Relaxed structures: W3AlMo2N6

One point defect at a time was put into W3AlMo2N6: N vacancy (next to 1 Al, 1 Mo and 4 W); Mo vacancy (site 2 of 2). The perfect cell has 36 atoms. Its lattice was held, and the atoms relaxed.

A neutral N vacancy (next to 1 Al, 1 Mo and 4 W) in W3AlMo2N6 (Cm), 36-atom cell, relaxed in PBE:
35
Lattice="2.5237 4.2799 5.6132 -2.5237 4.2799 -5.6132 -7.4986 0 0" pbc="T T T"
Al -2.548 4.28 -5.592
N -5.855 4.28 -4.084
W -4.233 2.89 -3.669
Mo -8.035 4.28 -3.723
W -4.233 5.669 -3.669
N -7.406 2.861 -2.095
N -7.406 5.699 -2.095
W -5.781 4.28 -1.962
W -2.011 2.848 -1.846
W -2.011 5.711 -1.846
N -4.213 2.869 -1.559
N -4.213 5.691 -1.559
N -1.479 1.428 -0.249
N -1.448 4.28 -0.221
N -1.479 7.131 -0.249
Mo -3.741 1.436 -0.018
Al -7.476 2.857 0.012
Mo -3.748 4.28 -0.002
Al -7.476 5.703 0.012
Mo -3.741 7.124 -0.018
N -6.055 1.432 0.226
N -6.022 4.28 0.22
N -6.055 7.128 0.226
N -3.247 2.833 1.549
N -3.247 5.727 1.549
Mo -5.477 2.855 1.86
Mo -5.477 5.705 1.86
W -1.732 4.28 1.962
N -0.113 2.842 2.116
N -0.113 5.718 2.116
N -4.861 4.28 3.53
W -3.25 2.852 3.652
W 0.524 4.28 3.737
W -3.25 5.707 3.652
N -1.691 4.28 4.071

A neutral Mo vacancy (site 2 of 2) in W3AlMo2N6 (Cm), 36-atom cell, relaxed in PBE:
35
Lattice="2.5237 4.2799 5.6132 -2.5237 4.2799 -5.6132 -7.4986 0 0" pbc="T T T"
N -5.829 4.301 -4.131
Mo -8.025 4.288 -3.758
W -4.273 5.697 -3.631
N -2.677 4.266 -3.504
N -7.389 2.853 -2.11
N -7.357 5.716 -2.086
W -5.757 4.295 -1.983
W -2.035 2.853 -1.893
W -1.987 5.698 -1.863
W -5.626 7.133 -1.862
N -4.233 2.853 -1.598
N -4.176 5.693 -1.49
N -1.447 7.133 -0.289
N -1.465 1.428 -0.226
N -1.465 4.278 -0.226
Mo -3.756 1.472 0.001
Al -7.482 2.853 0.004
Mo -3.756 4.235 0.001
Al -7.489 5.758 0.009
Al -7.489 8.509 0.009
N -6.035 1.428 0.214
N -6.035 4.278 0.214
N -6.08 7.133 0.266
N -3.305 5.686 1.482
N -3.263 2.853 1.588
Mo -5.457 2.853 1.888
Mo -5.502 5.699 1.855
W -1.884 7.133 1.865
W -1.75 4.289 1.982
N -0.116 2.853 2.137
N -0.154 5.72 2.109
N -4.833 4.271 3.528
W -3.233 5.692 3.631
W 0.536 4.288 3.751
N -1.652 4.293 4.123
